Relaxed structures: In5Ga3P8

In In5Ga3P8, every P atom was replaced by As or Sb. Each began in the structure of In5Ga3P8, and the atoms and the lattice relaxed within its symmetry.

In5Ga3P8 (R3m), relaxed in r2SCAN:
{"group": "R3m", "cell": {"a": 4.055, "c": 79.807}, "sites": [["Ga", "3a", 0, 0, 0.1245], ["Ga", "3a", 0, 0, 0.6269], ["Ga", "3a", 0, 0, 0.9989], ["In", "3a", 0, 0, 0.2525], ["In", "3a", 0, 0, 0.3733], ["In", "3a", 0, 0, 0.4989], ["In", "3a", 0, 0, 0.7501], ["In", "3a", 0, 0, 0.8757], ["P", "3a", 0, 0, 0.0284], ["P", "3a", 0, 0, 0.154], ["P", "3a", 0, 0, 0.2846], ["P", "3a", 0, 0, 0.4051], ["P", "3a", 0, 0, 0.5307], ["P", "3a", 0, 0, 0.6566], ["P", "3a", 0, 0, 0.7822], ["P", "3a", 0, 0, 0.9076]]}

In5Ga3P8 (R3m), relaxed in PBEsol:
{"group": "R3m", "cell": {"a": 4.039, "c": 79.461}, "sites": [["Ga", "3a", 0, 0, 0.1244], ["Ga", "3a", 0, 0, 0.6269], ["Ga", "3a", 0, 0, 0.9989], ["In", "3a", 0, 0, 0.2525], ["In", "3a", 0, 0, 0.3733], ["In", "3a", 0, 0, 0.4989], ["In", "3a", 0, 0, 0.7501], ["In", "3a", 0, 0, 0.8757], ["P", "3a", 0, 0, 0.0285], ["P", "3a", 0, 0, 0.154], ["P", "3a", 0, 0, 0.2846], ["P", "3a", 0, 0, 0.4052], ["P", "3a", 0, 0, 0.5308], ["P", "3a", 0, 0, 0.6566], ["P", "3a", 0, 0, 0.7822], ["P", "3a", 0, 0, 0.9076]]}

In5Ga3As8 (R3m), relaxed in r2SCAN:
{"group": "R3m", "cell": {"a": 4.204, "c": 82.616}, "sites": [["As", "3a", 0, 0, 0.0925], ["As", "3a", 0, 0, 0.2179], ["As", "3a", 0, 0, 0.3434], ["As", "3a", 0, 0, 0.4692], ["As", "3a", 0, 0, 0.5948], ["As", "3a", 0, 0, 0.7156], ["As", "3a", 0, 0, 0.8458], ["As", "3a", 0, 0, 0.9714], ["Ga", "3a", 0, 0, 0.001], ["Ga", "3a", 0, 0, 0.3732], ["Ga", "3a", 0, 0, 0.8755], ["In", "3a", 0, 0, 0.1244], ["In", "3a", 0, 0, 0.2499], ["In", "3a", 0, 0, 0.5011], ["In", "3a", 0, 0, 0.6266], ["In", "3a", 0, 0, 0.7477]]}

In5Ga3As8 (R3m), relaxed in PBEsol:
{"group": "R3m", "cell": {"a": 4.193, "c": 82.371}, "sites": [["As", "3a", 0, 0, 0.0925], ["As", "3a", 0, 0, 0.2179], ["As", "3a", 0, 0, 0.3434], ["As", "3a", 0, 0, 0.4692], ["As", "3a", 0, 0, 0.5947], ["As", "3a", 0, 0, 0.7156], ["As", "3a", 0, 0, 0.8458], ["As", "3a", 0, 0, 0.9714], ["Ga", "3a", 0, 0, 0.0011], ["Ga", "3a", 0, 0, 0.3733], ["Ga", "3a", 0, 0, 0.8756], ["In", "3a", 0, 0, 0.1243], ["In", "3a", 0, 0, 0.2499], ["In", "3a", 0, 0, 0.501], ["In", "3a", 0, 0, 0.6266], ["In", "3a", 0, 0, 0.7476]]}

In5Ga3As8 (R3m), relaxed in HSE06:
{"group": "R3m", "cell": {"a": 4.206, "c": 82.712}, "sites": [["As", "3a", 0, 0, 0.0287], ["As", "3a", 0, 0, 0.1543], ["As", "3a", 0, 0, 0.2842], ["As", "3a", 0, 0, 0.4053], ["As", "3a", 0, 0, 0.5308], ["As", "3a", 0, 0, 0.6566], ["As", "3a", 0, 0, 0.7821], ["As", "3a", 0, 0, 0.9074], ["Ga", "3a", 0, 0, 0.1245], ["Ga", "3a", 0, 0, 0.6267], ["Ga", "3a", 0, 0, 0.999], ["In", "3a", 0, 0, 0.2522], ["In", "3a", 0, 0, 0.3734], ["In", "3a", 0, 0, 0.499], ["In", "3a", 0, 0, 0.7501], ["In", "3a", 0, 0, 0.8756]]}

In5Ga3Sb8 (R3m), relaxed in PBEsol:
{"group": "R3m", "cell": {"a": 4.506, "c": 88.304}, "sites": [["Ga", "3a", 0, 0, 0.0012], ["Ga", "3a", 0, 0, 0.3735], ["Ga", "3a", 0, 0, 0.8757], ["In", "3a", 0, 0, 0.1243], ["In", "3a", 0, 0, 0.2499], ["In", "3a", 0, 0, 0.5009], ["In", "3a", 0, 0, 0.6265], ["In", "3a", 0, 0, 0.7477], ["Sb", "3a", 0, 0, 0.0925], ["Sb", "3a", 0, 0, 0.2179], ["Sb", "3a", 0, 0, 0.3434], ["Sb", "3a", 0, 0, 0.4691], ["Sb", "3a", 0, 0, 0.5946], ["Sb", "3a", 0, 0, 0.7158], ["Sb", "3a", 0, 0, 0.8456], ["Sb", "3a", 0, 0, 0.9712]]}

In5Ga3Sb8 (R3m), relaxed in HSE06:
{"group": "R3m", "cell": {"a": 4.521, "c": 88.799}, "sites": [["Ga", "3a", 0, 0, 0.0009], ["Ga", "3a", 0, 0, 0.3735], ["Ga", "3a", 0, 0, 0.8754], ["In", "3a", 0, 0, 0.1245], ["In", "3a", 0, 0, 0.2499], ["In", "3a", 0, 0, 0.5009], ["In", "3a", 0, 0, 0.6264], ["In", "3a", 0, 0, 0.748], ["Sb", "3a", 0, 0, 0.0927], ["Sb", "3a", 0, 0, 0.218], ["Sb", "3a", 0, 0, 0.3435], ["Sb", "3a", 0, 0, 0.4691], ["Sb", "3a", 0, 0, 0.5946], ["Sb", "3a", 0, 0, 0.7161], ["Sb", "3a", 0, 0, 0.8455], ["Sb", "3a", 0, 0, 0.971]]}

In5Ga3As8 (R3m), held on the lattice of In5Ga3P8, relaxed in r2SCAN:
{"group": "R3m", "cell": {"a": 4.055, "c": 79.808}, "sites": [["As", "3a", 0, 0, 0.0284], ["As", "3a", 0, 0, 0.1539], ["As", "3a", 0, 0, 0.2847], ["As", "3a", 0, 0, 0.4051], ["As", "3a", 0, 0, 0.5307], ["As", "3a", 0, 0, 0.6566], ["As", "3a", 0, 0, 0.7822], ["As", "3a", 0, 0, 0.9076], ["Ga", "3a", 0, 0, 0.1243], ["Ga", "3a", 0, 0, 0.6267], ["Ga", "3a", 0, 0, 0.9987], ["In", "3a", 0, 0, 0.2527], ["In", "3a", 0, 0, 0.3734], ["In", "3a", 0, 0, 0.499], ["In", "3a", 0, 0, 0.7502], ["In", "3a", 0, 0, 0.8758]]}

In5Ga3As8 (R3m), held on the lattice of In5Ga3P8, relaxed in PBEsol:
{"group": "R3m", "cell": {"a": 4.039, "c": 79.461}, "sites": [["As", "3a", 0, 0, 0.0924], ["As", "3a", 0, 0, 0.2177], ["As", "3a", 0, 0, 0.3434], ["As", "3a", 0, 0, 0.4693], ["As", "3a", 0, 0, 0.5949], ["As", "3a", 0, 0, 0.7153], ["As", "3a", 0, 0, 0.8461], ["As", "3a", 0, 0, 0.9717], ["Ga", "3a", 0, 0, 0.0014], ["Ga", "3a", 0, 0, 0.3733], ["Ga", "3a", 0, 0, 0.8758], ["In", "3a", 0, 0, 0.1242], ["In", "3a", 0, 0, 0.2497], ["In", "3a", 0, 0, 0.501], ["In", "3a", 0, 0, 0.6266], ["In", "3a", 0, 0, 0.7473]]}

In5Ga3As8 (R3m), held on the lattice of In5Ga3P8, relaxed in HSE06:
{"group": "R3m", "cell": {"a": 4.056, "c": 79.808}, "sites": [["As", "3a", 0, 0, 0.0925], ["As", "3a", 0, 0, 0.2178], ["As", "3a", 0, 0, 0.3434], ["As", "3a", 0, 0, 0.4692], ["As", "3a", 0, 0, 0.5948], ["As", "3a", 0, 0, 0.7154], ["As", "3a", 0, 0, 0.846], ["As", "3a", 0, 0, 0.9715], ["Ga", "3a", 0, 0, 0.0013], ["Ga", "3a", 0, 0, 0.3733], ["Ga", "3a", 0, 0, 0.8757], ["In", "3a", 0, 0, 0.1242], ["In", "3a", 0, 0, 0.2498], ["In", "3a", 0, 0, 0.501], ["In", "3a", 0, 0, 0.6266], ["In", "3a", 0, 0, 0.7474]]}
